Relaxed structures: La2Zr2O7

A uniaxial stress strained La2Zr2O7 along [001]. Positive strain is tensile. Indices refer to the conventional cell of the ordered crystal (Fd-3m). The atoms and the rest of the lattice relaxed, so that the only stress is the imposed one.

La2Zr2O7 (Fd-3m), +1.5% uniaxial strain along [001], relaxed in r2SCAN (VASP):
{"group": "I4_1/amd", "origin": 2, "cell": {"a": 7.613, "c": 10.974}, "sites": [["La", "8d", 0, 0, 0.5], ["O", "4b", 0, 0.25, 0.375], ["O", "8e", 0, 0.25, 0.0817], ["O", "16g", 0.2065, 0.0435, 0.875], ["Zr", "8c", 0, 0, 0]]}

La2Zr2O7 (Fd-3m), +1.5% uniaxial strain along [001], relaxed in PBE (Quantum ESPRESSO):
{"group": "I4_1/amd", "origin": 2, "cell": {"a": 7.649, "c": 11.025}, "sites": [["La", "8d", 0, 0, 0.5], ["O", "4b", 0, 0.25, 0.375], ["O", "8e", 0, 0.25, 0.0815], ["O", "16g", 0.2064, 0.0436, 0.875], ["Zr", "8c", 0, 0, 0]]}

La2Zr2O7 (Fd-3m), +3% uniaxial strain along [001], relaxed in r2SCAN (VASP):
{"group": "I4_1/amd", "origin": 2, "cell": {"a": 7.582, "c": 11.136}, "sites": [["La", "8d", 0, 0, 0.5], ["O", "4b", 0, 0.25, 0.375], ["O", "8e", 0, 0.25, 0.0814], ["O", "16g", 0.2062, 0.0438, 0.875], ["Zr", "8c", 0, 0, 0]]}

La2Zr2O7 (Fd-3m), +3% uniaxial strain along [001], relaxed in PBE (Quantum ESPRESSO):
{"group": "I4_1/amd", "origin": 2, "cell": {"a": 7.619, "c": 11.188}, "sites": [["La", "8d", 0, 0, 0.5], ["O", "4b", 0, 0.25, 0.375], ["O", "8e", 0, 0.25, 0.0811], ["O", "16g", 0.2061, 0.0439, 0.875], ["Zr", "8c", 0, 0, 0]]}

La2Zr2O7 (Fd-3m), +4.5% uniaxial strain along [001], relaxed in r2SCAN (VASP):
{"group": "I4_1/amd", "origin": 2, "cell": {"a": 7.552, "c": 11.298}, "sites": [["La", "8d", 0, 0, 0.5], ["O", "4b", 0, 0.25, 0.375], ["O", "8e", 0, 0.25, 0.081], ["O", "16g", 0.2059, 0.0441, 0.875], ["Zr", "8c", 0, 0, 0]]}

La2Zr2O7 (Fd-3m), +4.5% uniaxial strain along [001], relaxed in PBE (Quantum ESPRESSO):
{"group": "I4_1/amd", "origin": 2, "cell": {"a": 7.59, "c": 11.351}, "sites": [["La", "8d", 0, 0, 0.5], ["O", "4b", 0, 0.25, 0.375], ["O", "8e", 0, 0.25, 0.0806], ["O", "16g", 0.2059, 0.0441, 0.875], ["Zr", "8c", 0, 0, 0]]}

La2Zr2O7 (Fd-3m), +4.5% uniaxial strain along [001], other dimensions held, relaxed in r2SCAN (VASP):
{"group": "I4_1/amd", "origin": 2, "cell": {"a": 7.645, "c": 11.298}, "sites": [["La", "8d", 0, 0, 0.5], ["O", "4b", 0, 0.25, 0.375], ["O", "8e", 0, 0.25, 0.0799], ["O", "16g", 0.2053, 0.0447, 0.875], ["Zr", "8c", 0, 0, 0]]}

La2Zr2O7 (Fd-3m), +4.5% uniaxial strain along [001], other dimensions held, relaxed in PBE (Quantum ESPRESSO):
{"group": "I4_1/amd", "origin": 2, "cell": {"a": 7.681, "c": 11.351}, "sites": [["La", "8d", 0, 0, 0.5], ["O", "4b", 0, 0.25, 0.375], ["O", "8e", 0, 0.25, 0.0795], ["O", "16g", 0.2053, 0.0447, 0.875], ["Zr", "8c", 0, 0, 0]]}
